Relaxed structures: SnGeSiN4

In SnGeSiN4, every Sn atom was replaced by Zr, Hf or Pb. Each began in the structure of SnGeSiN4, and the atoms and the lattice relaxed within its symmetry.

PbGeSiN4 (Pm), held on the lattice of SnGeSiN4, relaxed in PBE (VASP):
{"group": "Pm", "cell": {"a": 8.161, "b": 3.152, "c": 8.217, "beta": 118.4}, "sites": [["Ge", "1a", 0.4151, 0, 0.1785], ["Ge", "1a", 0.8542, 0, 0.2593], ["N", "1a", 0.2862, 0, 0.3204], ["N", "1a", 0.6726, 0, 0.3323], ["N", "1a", 0.7693, 0, 0.0095], ["N", "1a", 0.9594, 0, 0.7247], ["N", "1b", 0.3216, 0.5, 0.6393], ["N", "1b", 0.3666, 0.5, 0.0392], ["N", "1b", 0.6494, 0.5, 0.5987], ["N", "1b", 0.9979, 0.5, 0.3404], ["Pb", "1b", 0.1362, 0.5, 0.7512], ["Pb", "1b", 0.6054, 0.5, 0.8428], ["Si", "1a", 0.7275, 0, 0.5626], ["Si", "1b", 0.2384, 0.5, 0.4011]]}
